Relaxed structures: Zn2BVAs4

Films of Zn2BVAs4 with (100) faces were cut to different thicknesses. Each has the bulk's composition, and bare surfaces. The in-plane lattice was held at the bulk's, and all atoms relaxed.

The (100) surface of Zn2BVAs4 (I-4), 5.3 Å film, relaxed in PBEsol (GPAW):
16
Lattice="5.3482 0 0 0 10.8674 0 0 0 18.1159" pbc="T T F"
As 3.395 7.895 6.893
As 1.267 9.302 7.299
As 3.201 3.765 7.882
Zn 0.867 2.833 8.135
B 5.066 8.233 8.211
Zn 2.901 6.194 8.632
V 3.298 9.711 8.632
As 2.288 0.97 9.054
As 0.386 6.404 9.062
Zn 5.121 0.76 9.484
V 4.724 4.277 9.484
B 2.957 2.799 9.904
Zn 1.807 8.267 9.98
As 4.821 9.198 10.234
As 1.407 3.869 10.817
As 4.628 2.461 11.223

The (100) surface of Zn2BVAs4 (I-4), 13.4 Å film, relaxed in PBEsol (GPAW):
40
Lattice="5.3482 0 0 0 10.8674 0 0 0 26.1382" pbc="T T F"
As 3.728 8.068 6.576
As 1.471 9.457 6.996
V 3.535 10.219 7.877
B 5.252 8.566 8.012
Zn 3.192 6.322 8.277
Zn 0.501 2.908 8.742
As 3.633 3.88 8.837
As 1.952 1.049 9.005
As 0.799 6.888 8.961
As 4.317 9.335 9.812
V 5.122 5.204 10.201
B 2.796 2.528 10.272
Zn 2.552 7.692 10.549
Zn 0.452 0.238 10.779
As 1.477 3.871 11.231
As 3.88 1.492 11.701
As 4.271 6.564 11.931
As 1.338 9.154 12.073
Zn 0 2.923 13.069
Zn 2.674 5.099 13.069
B 0 7.945 13.069
V 2.674 10.812 13.069
As 4.01 9.154 14.066
As 1.078 6.564 14.208
As 1.469 1.492 14.437
As 3.871 3.871 14.908
Zn 4.896 0.238 15.359
Zn 2.796 7.692 15.59
B 2.552 2.528 15.866
V 0.226 5.204 15.937
As 1.032 9.335 16.326
As 3.396 1.049 17.133
As 4.549 6.888 17.177
As 1.716 3.88 17.301
Zn 4.847 2.908 17.396
Zn 2.156 6.322 17.861
B 0.096 8.566 18.126
V 1.813 10.219 18.261
As 3.877 9.457 19.142
As 1.62 8.068 19.562
